Trigonal Au9Cd3SnPb2 from first principles

Au9Cd3SnPb2 was derived from Au3CdPb (P3m1; itself made from Au3In2 by substitution) by replacing 33.3% of the Pb by Sn in an ordered pattern.

How was it computed?
The geometry is from PBEsol (VASP, 450 eV cutoff) under symmetry constraints. Values from the machine-learned potential MACE-MPA-0 follow a separate relaxation.

Computing times, on virtual CPUs of a shared server
Method | k-points | One run
PBEsol (VASP) | 5×5×5 | 4.4 min on 2 CPUs
MACE-MPA-0 | n/a | under 1 s on 1 CPU
One run is the wall time to compute the 15-atom cell from scratch, at fixed geometry with those k-points, plus any analysis of its bands, orbitals and charges, which differs between methods.

A machine-learned potential finds that this structure, once disturbed, distorts and gains at least 6 meV per atom. The density of states is a broadened average over interpolated bands, and can be 20% or more from the value at the Fermi level itself.

Where are the atoms?
The crystal is trigonal (R3). Its primitive cell in extended XYZ format, in Å:
15
Lattice="4.6047 0 5.7794 -2.3023 3.9878 5.7794 -2.3023 -3.9878 5.7794" pbc="T T T"
Cd -0.017 -0.014 15.454
Cd -0.004 0.022 3.896
Cd 0.021 -0.007 9.675
Au 0.092 0.031 12.564
Au -0.019 -0.096 1.005
Au -0.073 0.064 6.785
Au -2.302 1.329 10.487
Au 0 -2.659 10.593
Au 2.302 1.329 10.69
Au -2.258 -1.284 11.423
Au -0.062 2.674 11.423
Au 2.319 -1.39 11.423
Sn -2.302 1.329 7.772
Pb 0 -2.659 7.709
Pb 2.302 1.329 7.805

What is known of its stability?
At 0 K, MACE-MPA-0 finds no imaginary vibration at the zone centre.

What does the calculation predict?
Formation energy (eV/atom): PBEsol gives −0.074, MACE-MPA-0 gives −0.099
Volume per atom (Å³): PBEsol gives 21.22, MACE-MPA-0 gives 22.77
Bulk modulus (GPa): MACE-MPA-0 gives 65
Density of states within 0.4 eV of E_F (states/eV per atom): PBEsol gives 0.30

It has no band gap in PBEsol.